Relaxed structures: La3Pd2Si2N3

Films of La3Pd2Si2N3 with (100) faces were cut to different thicknesses. Each has the bulk's composition, and bare surfaces. Indices refer to the conventional cell of the ordered crystal (I4/mmm). The in-plane lattice was held at the bulk's, and all atoms relaxed.

La3Pd2Si2N3 (I4/mmm), relaxed in PBEsol:
{"group": "I4/mmm", "cell": {"a": 3.863, "c": 22.416}, "sites": [["La", "2a", 0, 0, 0], ["La", "4e", 0, 0, 0.3872], ["N", "2b", 0, 0, 0.5], ["N", "4e", 0, 0, 0.1089], ["Pd", "4d", 0, 0.5, 0.25], ["Si", "4e", 0, 0, 0.1863]]}

The (100) surface of La3Pd2Si2N3 (I4/mmm), 3.9 Å film, relaxed in r2SCAN:
20
Lattice="22.4452 0 0 0 3.911 0 0 0 14.9314" pbc="T T F"
La 11.223 1.956 6.068
Si 7.167 1.956 6.308
Si 15.278 1.956 6.308
Pd 6.03 0 6.632
Pd 16.415 0 6.632
N 8.871 1.956 6.808
N 13.574 1.956 6.808
La 2.34 1.956 6.858
La 20.105 1.956 6.858
N 11.223 0 7.345
N 0 1.956 7.586
N 2.352 0 8.124
La 8.882 0 8.074
La 13.563 0 8.074
N 20.093 0 8.124
Pd 5.193 1.956 8.299
Pd 17.253 1.956 8.299
Si 4.056 0 8.623
Si 18.39 0 8.623
La 0 0 8.863

The (100) surface of La3Pd2Si2N3 (I4/mmm), 3.9 Å film, relaxed in PBEsol:
20
Lattice="22.4157 0 0 0 3.863 0 0 0 14.9314" pbc="T T F"
La 11.208 1.932 6.052
Si 7.112 1.932 6.259
Si 15.303 1.932 6.259
Pd 5.964 0 6.616
Pd 16.452 0 6.616
N 8.85 1.932 6.699
N 13.566 1.932 6.699
La 2.384 1.932 6.958
La 20.032 1.932 6.958
N 11.208 0 7.341
N 0 1.932 7.59
La 8.824 0 7.973
La 13.591 0 7.973
N 2.358 0 8.232
N 20.057 0 8.232
Pd 5.244 1.932 8.316
Pd 17.172 1.932 8.316
Si 4.096 0 8.673
Si 18.32 0 8.673
La 0 0 8.879

The (100) surface of La3Pd2Si2N3 (I4/mmm), 5.8 Å film, relaxed in r2SCAN:
30
Lattice="22.4452 0 0 0 3.911 0 0 0 16.8629" pbc="T T F"
Si 7.173 1.956 6.28
Si 15.273 1.956 6.28
Pd 5.873 0 6.524
Pd 16.572 0 6.524
La 2.334 1.956 6.598
La 20.111 1.956 6.598
La 11.223 1.956 6.703
N 0 1.956 6.765
N 8.816 1.956 6.758
N 13.629 1.956 6.758
La 0 0 8.431
N 2.439 0 8.431
Si 4.211 0 8.431
La 8.516 0 8.431
N 11.223 0 8.431
La 13.929 0 8.431
Si 18.235 0 8.431
N 20.006 0 8.431
Pd 5.442 1.956 8.431
Pd 17.003 1.956 8.431
N 0 1.956 10.098
N 8.816 1.956 10.105
N 13.629 1.956 10.105
La 11.223 1.956 10.16
Pd 5.873 0 10.339
Pd 16.572 0 10.339
La 2.334 1.956 10.265
La 20.111 1.956 10.265
Si 7.173 1.956 10.583
Si 15.273 1.956 10.583

The (100) surface of La3Pd2Si2N3 (I4/mmm), 5.8 Å film, relaxed in PBEsol:
30
Lattice="22.4157 0 0 0 3.863 0 0 0 16.8629" pbc="T T F"
Si 7.156 1.932 6.322
Si 15.259 1.932 6.322
Pd 5.837 0 6.53
Pd 16.579 0 6.53
La 2.329 1.932 6.629
La 20.087 1.932 6.629
La 11.208 1.932 6.734
N 0 1.932 6.786
N 8.815 1.932 6.765
N 13.601 1.932 6.765
La 0 0 8.431
N 2.428 0 8.431
Si 4.206 0 8.431
La 8.509 0 8.431
N 11.208 0 8.431
La 13.907 0 8.431
Si 18.21 0 8.431
N 19.988 0 8.431
Pd 5.472 1.932 8.431
Pd 16.943 1.932 8.431
N 0 1.932 10.077
N 8.815 1.932 10.098
La 11.208 1.932 10.129
N 13.601 1.932 10.098
La 2.329 1.932 10.234
La 20.087 1.932 10.234
Pd 5.837 0 10.333
Pd 16.579 0 10.333
Si 7.156 1.932 10.541
Si 15.259 1.932 10.541

The (100) surface of La3Pd2Si2N3 (I4/mmm), 7.7 Å film, relaxed in r2SCAN:
40
Lattice="22.4452 0 0 0 3.911 0 0 0 18.7943" pbc="T T F"
Si 7.101 1.956 6.227
Si 15.345 1.956 6.227
Pd 5.832 0 6.424
Pd 16.613 0 6.424
La 11.223 1.956 6.494
N 8.754 1.956 6.743
N 13.691 1.956 6.743
La 2.311 1.956 6.782
La 20.134 1.956 6.782
N 0 1.956 7.259
N 11.223 0 7.929
La 8.496 0 8.208
La 13.949 0 8.208
N 2.457 0 8.345
Si 4.241 0 8.349
Si 18.204 0 8.349
N 19.988 0 8.345
Pd 5.552 1.956 8.387
Pd 16.893 1.956 8.387
La 0 0 8.741
La 11.223 1.956 10.053
Pd 5.671 0 10.407
Pd 16.774 0 10.407
Si 6.981 1.956 10.445
N 8.765 1.956 10.449
N 13.68 1.956 10.449
Si 15.464 1.956 10.445
La 2.726 1.956 10.586
La 19.719 1.956 10.586
N 0 1.956 10.865
N 11.223 0 11.536
La 8.912 0 12.012
La 13.534 0 12.012
N 2.469 0 12.051
N 19.977 0 12.051
La 0 0 12.3
Pd 5.39 1.956 12.371
Pd 17.055 1.956 12.371
Si 4.122 0 12.568
Si 18.323 0 12.568

The (100) surface of La3Pd2Si2N3 (I4/mmm), 7.7 Å film, relaxed in PBEsol:
40
Lattice="22.4157 0 0 0 3.863 0 0 0 18.7943" pbc="T T F"
Si 7.099 1.932 6.261
Si 15.317 1.932 6.261
Pd 5.807 0 6.441
Pd 16.609 0 6.441
La 11.208 1.932 6.526
La 2.31 1.932 6.83
N 8.764 1.932 6.76
N 13.652 1.932 6.76
La 20.106 1.932 6.83
N 0 1.932 7.26
N 11.208 0 7.961
La 8.498 0 8.23
La 13.918 0 8.23
N 2.445 0 8.371
Si 4.234 0 8.357
Si 18.181 0 8.357
N 19.971 0 8.371
Pd 5.572 1.932 8.392
Pd 16.843 1.932 8.392
La 0 0 8.755
La 11.208 1.932 10.039
Pd 5.635 0 10.402
Pd 16.78 0 10.402
Si 6.974 1.932 10.437
N 8.763 1.932 10.423
N 13.653 1.932 10.423
Si 15.442 1.932 10.437
La 2.71 1.932 10.564
La 19.705 1.932 10.564
N 0 1.932 10.833
N 11.208 0 11.535
N 2.444 0 12.035
La 8.898 0 11.965
La 13.518 0 11.965
N 19.972 0 12.035
La 0 0 12.269
Pd 5.401 1.932 12.354
Pd 17.015 1.932 12.354
Si 4.109 0 12.533
Si 18.307 0 12.533
